Relaxed structures: Mo2VSe2Te4

Biaxial strain was applied to Mo2VSe2Te4 in the (0001) plane. Positive strain is tensile. Indices refer to the conventional cell of the ordered crystal (P3m1). The atoms and the rest of the lattice relaxed, so that the only stress is the imposed one.

Mo2VSe2Te4 (P3m1), spin-polarized, relaxed in rev-vdW-DF2 (VASP):
{"group": "P3m1", "cell": {"a": 3.466, "c": 21.001}, "sites": [["Mo", "1a", 0, 0, 0.347], ["Mo", "1b", "1/3", "2/3", 0.6853], ["Se", "1b", "1/3", "2/3", 0.0731], ["Se", "1b", "1/3", "2/3", 0.9248], ["Te", "1a", 0, 0, 0.5975], ["Te", "1a", 0, 0, 0.7729], ["Te", "1b", "1/3", "2/3", 0.2592], ["Te", "1b", "1/3", "2/3", 0.4347], ["V", "1a", 0, 0, 0.9987]]}

Mo2VSe2Te4 (P3m1), spin-polarized, relaxed in vdW-DF2 (VASP):
{"group": "P3m1", "cell": {"a": 3.643, "c": 22.002}, "sites": [["Mo", "1a", 0, 0, 0.3432], ["Mo", "1b", "1/3", "2/3", 0.6852], ["Se", "1b", "1/3", "2/3", 0.0745], ["Se", "1b", "1/3", "2/3", 0.9308], ["Te", "1a", 0, 0, 0.6009], ["Te", "1a", 0, 0, 0.7695], ["Te", "1b", "1/3", "2/3", 0.2588], ["Te", "1b", "1/3", "2/3", 0.4275], ["V", "1a", 0, 0, 0.0027]]}

Mo2VSe2Te4 (P3m1), -1% biaxial strain in the (0001) plane, spin-polarized, relaxed in r2SCAN+rVV10 (VASP):
{"group": "P3m1", "cell": {"a": 3.447, "c": 21.362}, "sites": [["Mo", "1a", 0, 0, 0.3465], ["Mo", "1b", "1/3", "2/3", 0.6842], ["Se", "1b", "1/3", "2/3", 0.0731], ["Se", "1b", "1/3", "2/3", 0.9273], ["Te", "1a", 0, 0, 0.5983], ["Te", "1a", 0, 0, 0.7702], ["Te", "1b", "1/3", "2/3", 0.2606], ["Te", "1b", "1/3", "2/3", 0.4325], ["V", "1a", 0, 0, 0.0003]]}

Mo2VSe2Te4 (P3m1), -1% biaxial strain in the (0001) plane, spin-polarized, relaxed in rev-vdW-DF2 (VASP):
{"group": "P3m1", "cell": {"a": 3.431, "c": 21.097}, "sites": [["Mo", "1a", 0, 0, 0.3467], ["Mo", "1b", "1/3", "2/3", 0.6852], ["Se", "1b", "1/3", "2/3", 0.0734], ["Se", "1b", "1/3", "2/3", 0.9251], ["Te", "1a", 0, 0, 0.5971], ["Te", "1a", 0, 0, 0.7732], ["Te", "1b", "1/3", "2/3", 0.2586], ["Te", "1b", "1/3", "2/3", 0.4348], ["V", "1a", 0, 0, 0.999]]}

Mo2VSe2Te4 (P3m1), -1% biaxial strain in the (0001) plane, spin-polarized, relaxed in vdW-DF2 (VASP):
{"group": "P3m1", "cell": {"a": 3.606, "c": 22.134}, "sites": [["Mo", "1a", 0, 0, 0.3427], ["Mo", "1b", "1/3", "2/3", 0.6849], ["Se", "1b", "1/3", "2/3", 0.0752], ["Se", "1b", "1/3", "2/3", 0.9316], ["Te", "1a", 0, 0, 0.6005], ["Te", "1a", 0, 0, 0.7694], ["Te", "1b", "1/3", "2/3", 0.2582], ["Te", "1b", "1/3", "2/3", 0.4271], ["V", "1a", 0, 0, 0.0035]]}

Mo2VSe2Te4 (P3m1), +1% biaxial strain in the (0001) plane, spin-polarized, relaxed in r2SCAN+rVV10 (VASP):
{"group": "P3m1", "cell": {"a": 3.517, "c": 21.127}, "sites": [["Mo", "1a", 0, 0, 0.347], ["Mo", "1b", "1/3", "2/3", 0.6843], ["Se", "1b", "1/3", "2/3", 0.0727], ["Se", "1b", "1/3", "2/3", 0.9267], ["Te", "1a", 0, 0, 0.5987], ["Te", "1a", 0, 0, 0.7699], ["Te", "1b", "1/3", "2/3", 0.2614], ["Te", "1b", "1/3", "2/3", 0.4326], ["V", "1a", 0, 0, 0.9998]]}

Mo2VSe2Te4 (P3m1), +1% biaxial strain in the (0001) plane, spin-polarized, relaxed in rev-vdW-DF2 (VASP):
{"group": "P3m1", "cell": {"a": 3.501, "c": 20.878}, "sites": [["Mo", "1a", 0, 0, 0.3472], ["Mo", "1b", "1/3", "2/3", 0.6853], ["Se", "1b", "1/3", "2/3", 0.0729], ["Se", "1b", "1/3", "2/3", 0.9245], ["Te", "1a", 0, 0, 0.5976], ["Te", "1a", 0, 0, 0.7727], ["Te", "1b", "1/3", "2/3", 0.2596], ["Te", "1b", "1/3", "2/3", 0.4348], ["V", "1a", 0, 0, 0.9984]]}

Mo2VSe2Te4 (P3m1), +1% biaxial strain in the (0001) plane, spin-polarized, relaxed in vdW-DF2 (VASP):
{"group": "P3m1", "cell": {"a": 3.679, "c": 21.837}, "sites": [["Mo", "1a", 0, 0, 0.3429], ["Mo", "1b", "1/3", "2/3", 0.6855], ["Se", "1b", "1/3", "2/3", 0.0746], ["Se", "1b", "1/3", "2/3", 0.9306], ["Te", "1a", 0, 0, 0.6012], ["Te", "1a", 0, 0, 0.7698], ["Te", "1b", "1/3", "2/3", 0.2585], ["Te", "1b", "1/3", "2/3", 0.4272], ["V", "1a", 0, 0, 0.0026]]}

Mo2VSe2Te4 (P3m1), +2% biaxial strain in the (0001) plane, spin-polarized, relaxed in r2SCAN+rVV10 (VASP):
{"group": "P3m1", "cell": {"a": 3.552, "c": 20.756}, "sites": [["Mo", "1a", 0, 0, 0.3452], ["Mo", "1b", "1/3", "2/3", 0.6874], ["Se", "1b", "1/3", "2/3", 0.0719], ["Se", "1b", "1/3", "2/3", 0.9252], ["Te", "1a", 0, 0, 0.6008], ["Te", "1a", 0, 0, 0.7734], ["Te", "1b", "1/3", "2/3", 0.2589], ["Te", "1b", "1/3", "2/3", 0.4317], ["V", "1a", 0, 0, 0.9986]]}

Mo2VSe2Te4 (P3m1), +2% biaxial strain in the (0001) plane, spin-polarized, relaxed in rev-vdW-DF2 (VASP):
{"group": "P3m1", "cell": {"a": 3.535, "c": 20.759}, "sites": [["Mo", "1a", 0, 0, 0.3478], ["Mo", "1b", "1/3", "2/3", 0.6845], ["Se", "1b", "1/3", "2/3", 0.0731], ["Se", "1b", "1/3", "2/3", 0.9244], ["Te", "1a", 0, 0, 0.5971], ["Te", "1a", 0, 0, 0.7719], ["Te", "1b", "1/3", "2/3", 0.2603], ["Te", "1b", "1/3", "2/3", 0.4351], ["V", "1a", 0, 0, 0.9988]]}

Mo2VSe2Te4 (P3m1), +2% biaxial strain in the (0001) plane, spin-polarized, relaxed in vdW-DF2 (VASP):
{"group": "P3m1", "cell": {"a": 3.716, "c": 21.532}, "sites": [["Mo", "1a", 0, 0, 0.3414], ["Mo", "1b", "1/3", "2/3", 0.6872], ["Se", "1b", "1/3", "2/3", 0.0747], ["Se", "1b", "1/3", "2/3", 0.9302], ["Te", "1a", 0, 0, 0.6021], ["Te", "1a", 0, 0, 0.7718], ["Te", "1b", "1/3", "2/3", 0.2566], ["Te", "1b", "1/3", "2/3", 0.4264], ["V", "1a", 0, 0, 0.0026]]}

Mo2VSe2Te4 (P3m1), +2% biaxial strain in the (0001) plane, other dimensions held, spin-polarized, relaxed in r2SCAN+rVV10 (VASP):
{"group": "P3m1", "cell": {"a": 3.552, "c": 21.263}, "sites": [["Mo", "1a", 0, 0, 0.3476], ["Mo", "1b", "1/3", "2/3", 0.6864], ["Se", "1b", "1/3", "2/3", 0.0692], ["Se", "1b", "1/3", "2/3", 0.9252], ["Te", "1a", 0, 0, 0.6019], ["Te", "1a", 0, 0, 0.7707], ["Te", "1b", "1/3", "2/3", 0.263], ["Te", "1b", "1/3", "2/3", 0.4321], ["V", "1a", 0, 0, 0.997]]}

Mo2VSe2Te4 (P3m1), +2% biaxial strain in the (0001) plane, other dimensions held, spin-polarized, relaxed in rev-vdW-DF2 (VASP):
{"group": "P3m1", "cell": {"a": 3.535, "c": 21.0}, "sites": [["Mo", "1a", 0, 0, 0.348], ["Mo", "1b", "1/3", "2/3", 0.684], ["Se", "1b", "1/3", "2/3", 0.0727], ["Se", "1b", "1/3", "2/3", 0.9253], ["Te", "1a", 0, 0, 0.5976], ["Te", "1a", 0, 0, 0.7706], ["Te", "1b", "1/3", "2/3", 0.2614], ["Te", "1b", "1/3", "2/3", 0.4344], ["V", "1a", 0, 0, 0.9991]]}

Mo2VSe2Te4 (P3m1), +2% biaxial strain in the (0001) plane, other dimensions held, spin-polarized, relaxed in vdW-DF2 (VASP):
{"group": "P3m1", "cell": {"a": 3.716, "c": 22.003}, "sites": [["Mo", "1a", 0, 0, 0.3423], ["Mo", "1b", "1/3", "2/3", 0.6865], ["Se", "1b", "1/3", "2/3", 0.0733], ["Se", "1b", "1/3", "2/3", 0.9311], ["Te", "1a", 0, 0, 0.6032], ["Te", "1a", 0, 0, 0.7696], ["Te", "1b", "1/3", "2/3", 0.2591], ["Te", "1b", "1/3", "2/3", 0.4256], ["V", "1a", 0, 0, 0.0023]]}
